Hexagonal SrLa2Ag6 from first principles

SrLa2Ag6 was modelled from SrLa2Cu6 (P6/mmm) by replacing Cu by Ag.

We optimised the atoms and lattice with plane-wave r2SCAN in VASP, keeping the symmetry. For comparison we relaxed it with PBEsol (Quantum ESPRESSO) and the machine-learned potential PET-OMAD-S.

Computing times, on virtual CPUs of a shared Intel Xeon server
Method | k-points | One run
r2SCAN (VASP) | 5×5×8 | not given
PBEsol (Quantum ESPRESSO) | 5×5×8 | 3.7 min on 8 CPUs
rMS-RPBEl (VASP) | 5×5×8 | not given
PET-OMAD-S | n/a | under 1 s on 1 CPU
One run is the wall time to compute the 9-atom cell from scratch, at fixed geometry with those k-points, plus any analysis of its bands, orbitals and charges, which differs between methods.

The density of states is a broadened average over interpolated bands, and can be 20% or more from the value at the Fermi level itself.

The crystal is hexagonal (P6/mmm). Its primitive cell in fractional coordinates:
a, b, c = 8.289, 8.289, 3.835 Å; α, β, γ = 90°, 90°, 120°
Ag 0.3345 0 0.5
Ag 0.6655 0 0.5
Ag 0.3345 0.3345 0.5
Ag 0.6655 0.6655 0.5
Ag 0 0.3345 0.5
Ag 0 0.6655 0.5
Sr 0 0 0
La 0.3333 0.6667 0
La 0.6667 0.3333 0

Formation energy (eV/atom): r2SCAN gives −0.284, PBEsol gives −0.250, PET-OMAD-S gives −0.263
Volume per atom (Å³): r2SCAN gives 25.35, PBEsol gives 24.19, PET-OMAD-S gives 23.77
Bulk modulus (GPa): PET-OMAD-S gives 51
Density of states within 0.4 eV of E_F (states/eV per atom): r2SCAN gives 0.63, PBEsol gives 0.66

It has no band gap in r2SCAN, and the states at the Fermi level are mainly La d and Ag p.

At 0 K, PET-OMAD-S finds no imaginary vibration in a supercell of 36 atoms.